Relaxed structures: VAl3

In VAl3, one Al atom in 27 (site 1 of 2) was replaced by Si or In. All runs used one cell of 36 atoms, in which the atoms and the lattice relaxed.

Si substituting for Al (site 1 of 2) in VAl3 (I4/mmm), 1 in 27, relaxed in r2SCAN:
{"group": "I4/mmm", "cell": {"a": 11.203, "c": 8.237}, "sites": [["Al", "4d", 0, 0.5, 0.25], ["Al", "8h", 0.1674, 0.1674, 0], ["Al", "8j", 0, 0.3336, 0.5], ["Al", "16k", 0.1666, 0.3334, 0.25], ["Al", "16n", 0, 0.1661, 0.2482], ["Si", "2b", 0, 0, 0.5], ["V", "2a", 0, 0, 0], ["V", "8h", 0.1622, 0.1622, 0.5], ["V", "8i", 0, 0.3334, 0]]}

Si substituting for Al (site 1 of 2) in VAl3 (I4/mmm), 1 in 27, relaxed in PBE:
{"group": "I4/mmm", "cell": {"a": 11.272, "c": 8.311}, "sites": [["Al", "4d", 0, 0.5, 0.25], ["Al", "8h", 0.1675, 0.1675, 0.5], ["Al", "8i", 0, 0.3335, 0], ["Al", "16k", 0.1666, 0.3334, 0.25], ["Al", "16n", 0, 0.1661, 0.2519], ["Si", "2a", 0, 0, 0], ["V", "2b", 0, 0, 0.5], ["V", "8h", 0.1621, 0.1621, 0], ["V", "8j", 0, 0.3334, 0.5]]}

In substituting for Al (site 1 of 2) in VAl3 (I4/mmm), 1 in 27, relaxed in r2SCAN:
{"group": "I4/mmm", "cell": {"a": 11.288, "c": 8.277}, "sites": [["Al", "4d", 0, 0.5, 0.25], ["Al", "8h", 0.1666, 0.1666, 0], ["Al", "8j", 0, 0.3331, 0.5], ["Al", "16k", 0.1668, 0.3332, 0.25], ["Al", "16n", 0, 0.169, 0.2459], ["In", "2b", 0, 0, 0.5], ["V", "2a", 0, 0, 0], ["V", "8h", 0.1698, 0.1698, 0.5], ["V", "8i", 0, 0.3337, 0]]}

In substituting for Al (site 1 of 2) in VAl3 (I4/mmm), 1 in 27, relaxed in PBE:
{"group": "I4/mmm", "cell": {"a": 11.36, "c": 8.35}, "sites": [["Al", "4d", 0, 0.5, 0.25], ["Al", "8h", 0.1665, 0.1665, 0], ["Al", "8j", 0, 0.3331, 0.5], ["Al", "16k", 0.1668, 0.3332, 0.25], ["Al", "16n", 0, 0.1691, 0.2458], ["In", "2b", 0, 0, 0.5], ["V", "2a", 0, 0, 0], ["V", "8h", 0.1701, 0.1701, 0.5], ["V", "8i", 0, 0.3337, 0]]}
